Crystal record: CeCuO3 (R-3c)

This crystal was modelled from LaCuO3 (R-3c) by replacing La by Ce.

How was it computed?
We optimised the atoms and lattice with plane-wave r2SCAN in VASP, keeping the symmetry. For comparison we relaxed it with the machine-learned potential SevenNet-l3i5.

Computing times, on virtual CPUs of a shared Intel Xeon server
Method | k-points | One run
r2SCAN (VASP) | 7×7×7 | not given
r2SCAN (GPAW) | 7×7×7 | 5.4 min on 8 CPUs
MS-B86bl (VASP) | 7×7×7 | not given
SevenNet-l3i5 | n/a | under 1 s on 1 CPU
One run is the wall time to compute the 10-atom cell from scratch, at fixed geometry with those k-points, plus any analysis of its bands, orbitals and charges, which differs between methods.

A machine-learned potential finds that this structure, once disturbed, distorts and gains at least 70 meV per atom. The density of states is a broadened average over interpolated bands, and can be 20% or more from the value at the Fermi level itself.

Where are the atoms?
The crystal is trigonal, R-3c (No. 167, hexagonal axes), with a = 5.537 Å, c = 12.906 Å. Its sites are O 18e (0, 0.3966, 1/4); Cu 6b (0, 0, 0); Ce 6a (0, 0, 1/4).

What is known of its stability?
At 0 K, SevenNet-l3i5 finds it unstable against strain.

What does the calculation predict?
Property | r2SCAN | SevenNet-l3i5
Formation energy (eV/atom) | −2.361 | −2.111
Volume per atom (Å³) | 11.42 | 11.74
Density of states at E_F (states/eV per atom) | 0.55 | n/a

It has no band gap in r2SCAN, and the states at the Fermi level are mainly Ce f and Cu d.